Relaxed structures: Hg2NBr

Hydrostatic pressure was applied to Hg2NBr. The atoms and the lattice relaxed at each pressure.

Hg2NBr (R3m), at 2 GPa, relaxed in PBE+D3(BJ):
{"group": "R3m", "cell": {"a": 3.852, "c": 21.544}, "sites": [["Br", "3a", 0, 0, 0.6154], ["Hg", "3a", 0, 0, 0.0302], ["Hg", "3a", 0, 0, 0.4758], ["N", "3a", 0, 0, 0.1286]]}

Hg2NBr (R3m), at 4 GPa, relaxed in PBE+D3(BJ):
{"group": "R3m", "cell": {"a": 3.812, "c": 21.271}, "sites": [["Br", "3a", 0, 0, 0.6143], ["Hg", "3a", 0, 0, 0.0299], ["Hg", "3a", 0, 0, 0.4765], ["N", "3a", 0, 0, 0.1293]]}

Hg2NBr (R3m), at 8 GPa, relaxed in PBE+D3(BJ):
{"group": "R3m", "cell": {"a": 3.746, "c": 20.885}, "sites": [["Br", "3a", 0, 0, 0.3872], ["Hg", "3a", 0, 0, 0.5227], ["Hg", "3a", 0, 0, 0.9704], ["N", "3a", 0, 0, 0.8697]]}
